Relaxed structures: YGa2

One point defect at a time was put into YGa2: Ga vacancy; Y vacancy; Ga interstitial. The perfect cell has 24 atoms. Its lattice was held, and the atoms relaxed.

A neutral Ga vacancy in YGa2 (P6/mmm), 24-atom cell, relaxed in PBEsol (GPAW):
{"group": "P-6m2", "cell": {"a": 8.382, "c": 8.023}, "sites": [["Ga", "1a", 0, 0, 0], ["Ga", "1b", 0, 0, 0.5], ["Ga", "1c", "1/3", "2/3", 0], ["Ga", "3j", 0.0011, 0.5005, 0], ["Ga", "3j", 0.3335, 0.1668, 0], ["Ga", "3k", 0.035, 0.5175, 0.5], ["Ga", "3k", 0.3433, 0.1716, 0.5], ["Y", "2i", "2/3", "1/3", 0.2535], ["Y", "6n", 0.1636, 0.3273, 0.252]]}

A neutral Y vacancy in YGa2 (P6/mmm), 24-atom cell, relaxed in PBEsol (GPAW):
{"group": "Amm2", "cell": {"a": 8.023, "b": 8.382, "c": 14.518}, "sites": [["Ga", "4c", 0.2167, 0, 0.1614], ["Ga", "4c", 0.2339, 0, 0.6653], ["Ga", "4c", 0.253, 0, 0.3331], ["Ga", "4c", 0.2898, 0, 0.8312], ["Ga", "8f", 0.2036, 0.2399, 0.9174], ["Ga", "8f", 0.2807, 0.2489, 0.5813], ["Y", "2a", 0, 0, 0.5013], ["Y", "2b", 0.5, 0, 0.0005], ["Y", "2b", 0.5, 0, 0.4927], ["Y", "4d", 0, 0.2482, 0.7456], ["Y", "4e", 0.5, 0.2368, 0.25]]}

A neutral Ga interstitial in YGa2 (P6/mmm), 24-atom cell, relaxed in PBEsol (GPAW):
{"group": "P-6m2", "cell": {"a": 8.382, "c": 8.023}, "sites": [["Ga", "1c", "1/3", "2/3", 0], ["Ga", "1e", "2/3", "1/3", 0], ["Ga", "1f", "2/3", "1/3", 0.5], ["Ga", "2h", "1/3", "2/3", 0.3399], ["Ga", "3j", 0.1659, 0.3317, 0], ["Ga", "3j", 0.3285, 0.1643, 0], ["Ga", "3k", 0.1758, 0.3517, 0.5], ["Ga", "3k", 0.3298, 0.1649, 0.5], ["Y", "2g", 0, 0, 0.2539], ["Y", "6n", 0.5148, 0.0297, 0.2445]]}
